Relaxed structures: Mn2SeTe

A uniaxial stress strained Mn2SeTe along [0001]. Positive strain is tensile. Indices refer to the conventional cell of the ordered crystal (P-6m2). The atoms and the rest of the lattice relaxed, so that the only stress is the imposed one.

Mn2SeTe (P-6m2), spin-polarized, relaxed in PBEsol (GPAW):
{"group": "P-6m2", "cell": {"a": 3.804, "c": 6.218}, "sites": [["Mn", "2i", "2/3", "1/3", 0.2701], ["Se", "1b", 0, 0, 0.5], ["Te", "1c", "1/3", "2/3", 0]]}

Mn2SeTe (P-6m2), -1.2% uniaxial strain along [0001], spin-polarized, relaxed in PBEsol (GPAW):
{"group": "P-6m2", "cell": {"a": 3.819, "c": 6.142}, "sites": [["Mn", "2i", "2/3", "1/3", 0.2698], ["Se", "1b", 0, 0, 0.5], ["Te", "1c", "1/3", "2/3", 0]]}

Mn2SeTe (P-6m2), -2.4% uniaxial strain along [0001], spin-polarized, relaxed in PBEsol (GPAW):
{"group": "P-6m2", "cell": {"a": 3.834, "c": 6.067}, "sites": [["Mn", "2i", "2/3", "1/3", 0.2694], ["Se", "1b", 0, 0, 0.5], ["Te", "1c", "1/3", "2/3", 0]]}

Mn2SeTe (P-6m2), -3.6% uniaxial strain along [0001], spin-polarized, relaxed in PBEsol (GPAW):
{"group": "P-6m2", "cell": {"a": 3.85, "c": 5.993}, "sites": [["Mn", "2i", "2/3", "1/3", 0.2689], ["Se", "1b", 0, 0, 0.5], ["Te", "1c", "1/3", "2/3", 0]]}

Mn2SeTe (P-6m2), -3.6% uniaxial strain along [0001], other dimensions held, spin-polarized, relaxed in PBEsol (GPAW):
{"group": "P-6m2", "cell": {"a": 3.804, "c": 5.993}, "sites": [["Mn", "2i", "2/3", "1/3", 0.2306], ["Se", "1a", 0, 0, 0], ["Te", "1d", "1/3", "2/3", 0.5]]}
